Relaxed structures: SnO2

In SnO2, a fraction x of the O atoms was replaced by S. Every composition used one cell of 12 atoms with 8 of these sites, and the atoms and the lattice relaxed.

SnSO (Pna21), unstable to distortion according to a learned potential, relaxed in PBE:
{"group": "Pna2_1", "cell": {"a": 5.904, "b": 7.005, "c": 5.336}, "sites": [["O", "4a", 0.0704, 0.8769, 0.7577], ["S", "4a", 0.0472, 0.3487, 0.7474], ["Sn", "4a", 0.1879, 0.0651, 0.4949]]}

SnS2 (Pbcn), relaxed in PBE:
{"group": "Pbcn", "cell": {"a": 5.93, "b": 7.288, "c": 6.434}, "sites": [["S", "8d", 0.2473, 0.4024, 0.9332], ["Sn", "4c", 0, 0.1462, 0.75]]}
